Relaxed structures: MgAg2TiSe4

In MgAg2TiSe4, every Ti atom was replaced by Zr, Mo or Hf. Each began in the structure of MgAg2TiSe4, and the atoms and the lattice relaxed within its symmetry.

MgAg2TiSe4 (I-4), relaxed in HSE06 (our DFT code):
{"group": "I-4", "cell": {"a": 6.037, "c": 11.556}, "sites": [["Ag", "2a", 0, 0, 0], ["Ag", "2d", 0, 0.5, 0.75], ["Mg", "2b", 0, 0, 0.5], ["Se", "8g", 0.2226, 0.2639, 0.3691], ["Ti", "2c", 0, 0.5, 0.25]]}

MgAg2TiSe4 (I-4), relaxed in BEEF-vdW (VASP):
{"group": "I-4", "cell": {"a": 6.127, "c": 11.674}, "sites": [["Ag", "2a", 0, 0, 0], ["Ag", "2d", 0, 0.5, 0.75], ["Mg", "2b", 0, 0, 0.5], ["Se", "8g", 0.2207, 0.263, 0.3694], ["Ti", "2c", 0, 0.5, 0.25]]}

MgAg2TiSe4 (I-4), relaxed in AM05 (VASP):
{"group": "I-4", "cell": {"a": 5.94, "c": 11.581}, "sites": [["Ag", "2a", 0, 0, 0], ["Ag", "2d", 0, 0.5, 0.75], ["Mg", "2b", 0, 0, 0.5], ["Se", "8g", 0.231, 0.2637, 0.369], ["Ti", "2c", 0, 0.5, 0.25]]}

MgAg2TiSe4 (I-4), relaxed in r2SCAN+D3(BJ) (our DFT code):
{"group": "I-4", "cell": {"a": 5.98, "c": 11.444}, "sites": [["Ag", "2a", 0, 0, 0], ["Ag", "2d", 0, 0.5, 0.75], ["Mg", "2b", 0, 0, 0.5], ["Se", "8g", 0.2263, 0.2622, 0.3698], ["Ti", "2c", 0, 0.5, 0.25]]}

MgAg2TiSe4 (I-4), relaxed in HSE12s (our DFT code):
{"group": "I-4", "cell": {"a": 6.048, "c": 11.528}, "sites": [["Ag", "2a", 0, 0, 0], ["Ag", "2d", 0, 0.5, 0.75], ["Mg", "2b", 0, 0, 0.5], ["Se", "8g", 0.221, 0.2641, 0.369], ["Ti", "2c", 0, 0.5, 0.25]]}

MgAg2ZrSe4 (I-4), relaxed in PBEsol (our DFT code):
{"group": "I-4", "cell": {"a": 5.972, "c": 11.906}, "sites": [["Ag", "2a", 0, 0, 0], ["Ag", "2d", 0, 0.5, 0.75], ["Mg", "2b", 0, 0, 0.5], ["Se", "8g", 0.2407, 0.2526, 0.3741], ["Zr", "2c", 0, 0.5, 0.25]]}

MgAg2ZrSe4 (I-4), relaxed in r2SCAN (our DFT code):
{"group": "I-4", "cell": {"a": 6.071, "c": 11.915}, "sites": [["Ag", "2a", 0, 0, 0], ["Ag", "2d", 0, 0.5, 0.75], ["Mg", "2b", 0, 0, 0.5], ["Se", "8g", 0.2343, 0.2521, 0.3743], ["Zr", "2c", 0, 0.5, 0.25]]}

MgAg2ZrSe4 (I-4), relaxed in AM05 (VASP):
{"group": "I-4", "cell": {"a": 5.999, "c": 11.938}, "sites": [["Ag", "2a", 0, 0, 0], ["Ag", "2d", 0, 0.5, 0.75], ["Mg", "2b", 0, 0, 0.5], ["Se", "8g", 0.2397, 0.2532, 0.3738], ["Zr", "2c", 0, 0.5, 0.25]]}

MgAg2ZrSe4 (I-4), relaxed in r2SCAN+D3(BJ) (our DFT code):
{"group": "I-4", "cell": {"a": 6.032, "c": 11.848}, "sites": [["Ag", "2a", 0, 0, 0], ["Ag", "2d", 0, 0.5, 0.75], ["Mg", "2b", 0, 0, 0.5], ["Se", "8g", 0.2353, 0.2514, 0.3746], ["Zr", "2c", 0, 0.5, 0.25]]}

MgAg2ZrSe4 (I-4), relaxed in HSE12s (our DFT code):
{"group": "I-4", "cell": {"a": 6.108, "c": 11.914}, "sites": [["Ag", "2a", 0, 0, 0], ["Ag", "2d", 0, 0.5, 0.75], ["Mg", "2b", 0, 0, 0.5], ["Se", "8g", 0.2304, 0.253, 0.3739], ["Zr", "2c", 0, 0.5, 0.25]]}

MgAg2MoSe4 (I-4), spin-polarized, not the ground state, relaxed in PBEsol (our DFT code):
{"group": "I-4", "cell": {"a": 5.929, "c": 11.562}, "sites": [["Ag", "2a", 0, 0, 0], ["Ag", "2d", 0, 0.5, 0.75], ["Mg", "2b", 0, 0, 0.5], ["Mo", "2c", 0, 0.5, 0.25], ["Se", "8g", 0.2342, 0.2632, 0.3699]]}

MgAg2MoSe4 (I-4), spin-polarized, not the ground state, relaxed in r2SCAN (our DFT code):
{"group": "I-4", "cell": {"a": 6.028, "c": 11.574}, "sites": [["Ag", "2a", 0, 0, 0], ["Ag", "2d", 0, 0.5, 0.75], ["Mg", "2b", 0, 0, 0.5], ["Mo", "2c", 0, 0.5, 0.25], ["Se", "8g", 0.2286, 0.2616, 0.3708]]}

MgAg2MoSe4 (I-4), spin-polarized, not the ground state, relaxed in AM05 (VASP):
{"group": "I-4", "cell": {"a": 5.951, "c": 11.589}, "sites": [["Ag", "2a", 0, 0, 0], ["Ag", "2d", 0, 0.5, 0.75], ["Mg", "2b", 0, 0, 0.5], ["Mo", "2c", 0, 0.5, 0.25], ["Se", "8g", 0.2331, 0.2639, 0.3695]]}

MgAg2MoSe4 (I-4), spin-polarized, not the ground state, relaxed in r2SCAN+D3(BJ) (our DFT code):
{"group": "I-4", "cell": {"a": 5.992, "c": 11.485}, "sites": [["Ag", "2a", 0, 0, 0], ["Ag", "2d", 0, 0.5, 0.75], ["Mg", "2b", 0, 0, 0.5], ["Mo", "2c", 0, 0.5, 0.25], ["Se", "8g", 0.2296, 0.2608, 0.3712]]}

MgAg2MoSe4 (I-4), spin-polarized, not the ground state, relaxed in HSE12s (our DFT code):
{"group": "I-4", "cell": {"a": 6.063, "c": 11.592}, "sites": [["Ag", "2a", 0, 0, 0], ["Ag", "2d", 0, 0.5, 0.75], ["Mg", "2b", 0, 0, 0.5], ["Mo", "2c", 0, 0.5, 0.25], ["Se", "8g", 0.2245, 0.2624, 0.3706]]}

MgAg2HfSe4 (I-4), relaxed in PBEsol (our DFT code):
{"group": "I-4", "cell": {"a": 5.974, "c": 11.836}, "sites": [["Ag", "2a", 0, 0, 0], ["Ag", "2d", 0, 0.5, 0.75], ["Hf", "2c", 0, 0.5, 0.25], ["Mg", "2b", 0, 0, 0.5], ["Se", "8g", 0.2388, 0.2542, 0.3733]]}

MgAg2HfSe4 (I-4), relaxed in r2SCAN (our DFT code):
{"group": "I-4", "cell": {"a": 6.07, "c": 11.837}, "sites": [["Ag", "2a", 0, 0, 0], ["Ag", "2d", 0, 0.5, 0.75], ["Hf", "2c", 0, 0.5, 0.25], ["Mg", "2b", 0, 0, 0.5], ["Se", "8g", 0.2321, 0.254, 0.3735]]}

MgAg2HfSe4 (I-4), relaxed in BEEF-vdW (VASP):
{"group": "I-4", "cell": {"a": 6.187, "c": 11.951}, "sites": [["Ag", "2a", 0, 0, 0], ["Ag", "2d", 0, 0.5, 0.75], ["Hf", "2c", 0, 0.5, 0.25], ["Mg", "2b", 0, 0, 0.5], ["Se", "8g", 0.227, 0.2546, 0.3731]]}

MgAg2HfSe4 (I-4), relaxed in AM05 (VASP):
{"group": "I-4", "cell": {"a": 5.997, "c": 11.865}, "sites": [["Ag", "2a", 0, 0, 0], ["Ag", "2d", 0, 0.5, 0.75], ["Hf", "2c", 0, 0.5, 0.25], ["Mg", "2b", 0, 0, 0.5], ["Se", "8g", 0.2375, 0.255, 0.373]]}

MgAg2HfSe4 (I-4), relaxed in r2SCAN+D3(BJ) (our DFT code):
{"group": "I-4", "cell": {"a": 6.033, "c": 11.769}, "sites": [["Ag", "2a", 0, 0, 0], ["Ag", "2d", 0, 0.5, 0.75], ["Hf", "2c", 0, 0.5, 0.25], ["Mg", "2b", 0, 0, 0.5], ["Se", "8g", 0.2331, 0.2533, 0.3738]]}

MgAg2HfSe4 (I-4), relaxed in HSE12s (our DFT code):
{"group": "I-4", "cell": {"a": 6.108, "c": 11.867}, "sites": [["Ag", "2a", 0, 0, 0], ["Ag", "2d", 0, 0.5, 0.75], ["Hf", "2c", 0, 0.5, 0.25], ["Mg", "2b", 0, 0, 0.5], ["Se", "8g", 0.2292, 0.254, 0.3735]]}

MgAg2ZrSe4 (I-4), held on the lattice of MgAg2TiSe4, relaxed in HSE06 (our DFT code):
{"group": "I-4", "cell": {"a": 6.037, "c": 11.557}, "sites": [["Ag", "2a", 0, 0, 0], ["Ag", "2d", 0, 0.5, 0.75], ["Mg", "2b", 0, 0, 0.5], ["Se", "8g", 0.2348, 0.2512, 0.3748], ["Zr", "2c", 0, 0.5, 0.25]]}

MgAg2ZrSe4 (I-4), held on the lattice of MgAg2TiSe4, relaxed in PBEsol (our DFT code):
{"group": "I-4", "cell": {"a": 5.92, "c": 11.532}, "sites": [["Ag", "2a", 0, 0, 0], ["Ag", "2d", 0, 0.5, 0.75], ["Mg", "2b", 0, 0, 0.5], ["Se", "8g", 0.2424, 0.2507, 0.375], ["Zr", "2c", 0, 0.5, 0.25]]}

MgAg2ZrSe4 (I-4), held on the lattice of MgAg2TiSe4, relaxed in r2SCAN (our DFT code):
{"group": "I-4", "cell": {"a": 6.014, "c": 11.531}, "sites": [["Ag", "2a", 0, 0, 0], ["Ag", "2d", 0, 0.5, 0.75], ["Mg", "2b", 0, 0, 0.5], ["Se", "8g", 0.2368, 0.2503, 0.3752], ["Zr", "2c", 0, 0.5, 0.25]]}

MgAg2ZrSe4 (I-4), held on the lattice of MgAg2TiSe4, relaxed in AM05 (VASP):
{"group": "I-4", "cell": {"a": 5.94, "c": 11.581}, "sites": [["Ag", "2a", 0, 0, 0], ["Ag", "2d", 0, 0.5, 0.75], ["Mg", "2b", 0, 0, 0.5], ["Se", "8g", 0.2417, 0.2512, 0.3748], ["Zr", "2c", 0, 0.5, 0.25]]}

MgAg2ZrSe4 (I-4), held on the lattice of MgAg2TiSe4, relaxed in r2SCAN+D3(BJ) (our DFT code):
{"group": "I-4", "cell": {"a": 5.98, "c": 11.443}, "sites": [["Ag", "2a", 0, 0, 0], ["Ag", "2d", 0, 0.5, 0.75], ["Mg", "2b", 0, 0, 0.5], ["Se", "8g", 0.2377, 0.2496, 0.3755], ["Zr", "2c", 0, 0.5, 0.25]]}

MgAg2ZrSe4 (I-4), held on the lattice of MgAg2TiSe4, relaxed in HSE12s (our DFT code):
{"group": "I-4", "cell": {"a": 6.048, "c": 11.528}, "sites": [["Ag", "2a", 0, 0, 0], ["Ag", "2d", 0, 0.5, 0.75], ["Mg", "2b", 0, 0, 0.5], ["Se", "8g", 0.2336, 0.2512, 0.3748], ["Zr", "2c", 0, 0.5, 0.25]]}
